Crystal record: Ga5NSb4 (Imm2)

This crystal was built from Ga5AsSb4 (Imm2; itself made from GaSb by substitution) by replacing As by N.

Method
The geometry is from PBE (VASP, 520 eV cutoff) under symmetry constraints. Values from the machine-learned potential MACE-MPA-0 follow a separate relaxation.

Computing times, on virtual CPUs of a shared server
Method | k-points | One run
PBE (VASP) | 7×7×7 | 3.5 min on 4 CPUs
MACE-MPA-0 | n/a | under 1 s on 1 CPU
One run is the wall time to compute the 10-atom cell from scratch, at fixed geometry with those k-points, plus any analysis of its bands, orbitals and charges, which differs between methods.

A machine-learned potential finds that this structure, once disturbed, distorts and gains at least 27 meV per atom. The density of states is a broadened average over interpolated bands, and can be 20% or more from the value at the Fermi level itself.

Properties
Property | Method and value
Formation energy (eV/atom) | PBE gives −0.030, MACE-MPA-0 gives −0.058
Volume per atom (Å³) | PBE gives 25.51, MACE-MPA-0 gives 25.52
Density of states at E_F (states/eV per atom) | PBE gives 0.10

It has no band gap in PBE, and the states at the Fermi level are mainly Sb p and Ga p.

Stability
At 0 K, MACE-MPA-0 finds it unstable, with imaginary vibration at the zone centre (down to 73i cm⁻¹).

Structure
The crystal is orthorhombic (Imm2). Its primitive cell in fractional coordinates:
a, b, c = 4.185, 5.791, 11.118 Å; α, β, γ = 74.9°, 100.85°, 90°
Ga 0 0.0925 0
Ga 0.5748 0.3967 0.1496
Ga 0.2018 0.7712 0.4036
Ga 0.7982 0.1747 0.5964
Ga 0.4252 0.5463 0.8504
N 0.5 0.2657 0
Sb 0.0905 0.6639 0.181
Sb 0.6888 0.0582 0.3776
Sb 0.3112 0.4358 0.6224
Sb 0.9095 0.845 0.819